Cubic Y6SnSiC2 from first principles

This crystal was derived from Y3SnC (Pm-3m) by replacing 50% of the Sn by Ge in an ordered pattern, then replacing Ge by Si.

How was it computed?
The DFT code relaxed the cell in r2SCAN, with the DFT code's soft PAW datasets, plane waves to 500 eV, Gaussian smearing of 0.1 eV. A copy was also relaxed with the hybrid HSE06 and PBEsol.

Computing times, on virtual CPUs of a shared AMD EPYC server
Method | k-points | One run
r2SCAN | 6×6×6 | 26 s on 1 CPU
PBEsol | 6×6×6 | 22 s on 1 CPU
r2SCAN+SOC | 6×6×6 | 57 s on 1 CPU
HSE06 | 6×6×6 | 29 s on 6 CPUs
One run is the wall time to compute the 10-atom cell from scratch, at fixed geometry with those k-points, plus any analysis of its bands, orbitals and charges, which differs between methods.

The formation energy's elemental references include diamond-cubic C. HSE06 tends to make a metal's bands too wide and its moments too large, so a GGA is often nearer to measurement. The density of states is a broadened average over interpolated bands, and can be 20% or more from the value at the Fermi level itself.

Where are the atoms?
data_Y6SnSiC2
_symmetry_space_group_name_H-M 'Fm-3m'
_symmetry_Int_Tables_number 225
_cell_length_a 9.688
_cell_length_b 9.688
_cell_length_c 9.688
_cell_angle_alpha 90
_cell_angle_beta 90
_cell_angle_gamma 90
loop_
_atom_site_label
_atom_site_fract_x
_atom_site_fract_y
_atom_site_fract_z
C1 0.25 0.25 0.25
Y1 0 0.25 0.25
Si1 0 0 0
Sn1 0 0 0.5

What does the calculation predict?
Property | Method and value
Formation energy (eV/atom) | r2SCAN gives −0.718, HSE06 gives −0.684, PBEsol gives −0.629
Volume per atom (Å³) | r2SCAN gives 22.73, HSE06 gives 22.59, PBEsol gives 22.02
Bulk modulus (GPa) | HSE06 gives 89, PBEsol gives 90
Density of states at E_F (states/eV per atom) | r2SCAN gives 0.41, HSE06 gives 0.37, PBEsol gives 0.40
Shear modulus (GPa) | HSE06 gives 71, PBEsol gives 68

It has no band gap in r2SCAN, and the states at the Fermi level are mainly Y d. It has none in HSE06 either.

What is known of its stability?
At 0 K, r2SCAN finds no imaginary vibration at the zone centre, though the machine-learned potential MACE-MPA-0 finds it unstable, with imaginary vibration at the zone centre (down to 50i cm⁻¹).